Computed properties of MnFeB8 (P2/m)

The starting structure is that of MnB4 (Pnnm), with half of the Mn replaced by Fe in one ordered arrangement.

The DFT code relaxed the cell in PBE, with the DFT code's soft PAW datasets, plane waves to 420 eV, Gaussian smearing of 0.1 eV. A copy was also relaxed with the machine-learned potential PET-OMat-S.

Computing times, on virtual CPUs of a shared Intel Xeon (Granite Rapids) server
Method | k-points | One run
PBE | 6×10×6 | 2.7 min on 1 CPU
PET-OMat-S | n/a | under 1 s on 1 CPU
One run is the wall time to compute the 10-atom cell from scratch, at fixed geometry with those k-points, plus any analysis of its bands, orbitals and charges, which differs between methods.

The density of states is a broadened average over interpolated bands, and can be 20% or more from the value at the Fermi level itself. The orbitals' densities at the program's own Fermi level add up to more than the PBE density of states. Two such values in three are over 10% too low, and some by half. The formation energy's elemental references include antiferromagnetic fcc Mn. Bulk MnFeB8 was computed with parallel spins. At its relaxed geometry under PBE, the lower of two antiparallel starts ends within 15 meV per magnetic atom, so the true order is left open.

Formation energy (eV/atom): PBE gives −0.236, PET-OMat-S gives −0.220
Spin moment per atom (μB): PBE gives 0.05
Volume per atom (Å³): PBE gives 7.22, PET-OMat-S gives 7.20
Bulk modulus (GPa): PET-OMat-S gives 256
Density of states at E_F (states/eV per atom): PBE gives 0.19

It has no band gap in PBE. r2SCAN in a DFT program has no result, as it didn't converge within the allowed steps.

At 0 K, PET-OMat-S finds it unstable, with imaginary vibration in a supercell of 80 atoms (down to 150i cm⁻¹).

The crystal is monoclinic, P2/m (No. 10), with a = 4.559 Å, b = 2.983 Å, c = 5.307 Å, β = 90.1°. Its sites are B 2n (0.665, 1/2, 0.130), 2m (0.163, 0, 0.370), 2n (0.257, 1/2, 0.184), 2m (0.241, 0, 0.686); Mn 1h (1/2, 1/2, 1/2); Fe 1a (0, 0, 0).